Trigonal LiInPCl from first principles

LiInPCl was built from LiGaPBr (R3m; itself made from GeTe by substitution) by replacing Ga by In, then replacing Br by Cl.

How was it computed?
We optimised the atoms and lattice with plane-wave PBE+D3(BJ) in GPAW, keeping the symmetry. We then ran the hybrid HSE06@PBE (GPAW) and r2SCAN (VASP) on the result.

Computing times, on virtual CPUs of a shared server
Method | k-points | One run
PBE+D3(BJ) (GPAW) | 9×9×9 | 2.6 min on 2 CPUs
r2SCAN (VASP) | 9×9×9 | not given
HSE06@PBE (GPAW) | 5×5×5 | 4.8 min on 2 CPUs
One run is the wall time to compute the 4-atom cell from scratch, at fixed geometry with those k-points, plus any analysis of its bands, orbitals and charges, which differs between methods.

A machine-learned potential finds that this structure, once disturbed, distorts and gains at least 96 meV per atom. The HSE06@PBE k-mesh misses a band edge, which was reached by a step of 0.35 eV along the PBE+D3(BJ) bands. The formation energy's elemental references include orthorhombic P.

Where are the atoms?
data_LiInPCl
_symmetry_space_group_name_H-M 'R3m'
_symmetry_Int_Tables_number 160
_cell_length_a 4.029
_cell_length_b 4.029
_cell_length_c 18.938
_cell_angle_alpha 90
_cell_angle_beta 90
_cell_angle_gamma 120
loop_
_atom_site_label
_atom_site_fract_x
_atom_site_fract_y
_atom_site_fract_z
Li1 0 0 0.9848
P1 0 0 0.7648
In1 0 0 0.4761
Cl1 0 0 0.2743

Li has 3 Cl at 2.47 Å; In has 3 P at 2.47 Å.

What does the calculation predict?
Property | PBE+D3(BJ) | HSE06@PBE | r2SCAN
Band gap (eV) | 1.02 | 1.65 | 1.30
Formation energy (eV/atom) | −0.809 | n/a | n/a
Volume per atom (Å³) | 22.19 | n/a | n/a
Harmonic-mean electron mass (m_e) | 0.464 | n/a | 0.474

In PBE+D3(BJ) the gap is indirect; the valence edge is mainly P p; the conduction edge is mainly In s, P p and In p.